Computed properties of Cu8SF6 (R-3)

This crystal was modelled from Ag8SF6 (R-3) by replacing Ag by Cu.

Structure relaxed by r2SCAN in the program VASP. Also run on that structure: the hybrid HSE06 (VASP). Relaxed separately: PBEsol (Quantum ESPRESSO) and the machine-learned potential PET-MAD-S 1.6+D3(BJ).

Computing times, on virtual CPUs of a shared Intel Xeon server
Method | k-points | One run
r2SCAN (VASP) | 5×5×5 | not given
PBEsol (Quantum ESPRESSO) | 5×5×5 | 2.3 min on 8 CPUs
SCAN (VASP) | 5×5×5 | not given
HSE12s (VASP) | 3×3×3 | not given
HSE06 (VASP) | 3×3×3 | not given
PET-MAD-S 1.6+D3(BJ) | n/a | under 1 s on 1 CPU
One run is the wall time to compute the 15-atom cell from scratch, at fixed geometry with those k-points, plus any analysis of its bands, orbitals and charges, which differs between methods.

The cell's proportions changed by 23% as it relaxed. The formation energy's elemental references include the S8 molecule.

The crystal is trigonal (R-3). Its primitive cell in POSCAR format:
Cu8SF6
1.0
-3.9283 2.268 3.3732
0 -4.536 3.3732
3.9283 2.268 3.3732
F S Cu
6 1 8
Direct
0.6149 0.8362 0.3575
0.3851 0.1638 0.6425
0.3575 0.6149 0.8362
0.6425 0.3851 0.1638
0.8362 0.3575 0.6149
0.1638 0.6425 0.3851
0 0 0
0.3117 0.3117 0.3117
0.6883 0.6883 0.6883
0.1588 0.3441 0.9099
0.8412 0.6559 0.0901
0.9099 0.1588 0.3441
0.0901 0.8412 0.6559
0.3441 0.9099 0.1588
0.6559 0.0901 0.8412

Method | Band gap (eV) | Formation energy (eV/atom) | Volume per atom (Å³) | Bulk modulus (GPa)
r2SCAN | 0.16 | −0.996 | 12.02 | n/a
HSE06 | 1.11 | n/a | n/a | n/a
PBEsol | 0.00 | −0.801 | 11.77 | n/a
PET-MAD-S 1.6+D3(BJ) | n/a | −0.942 | 11.94 | 55

At 0 K, PET-MAD-S 1.6+D3(BJ) finds no imaginary vibration at the zone centre.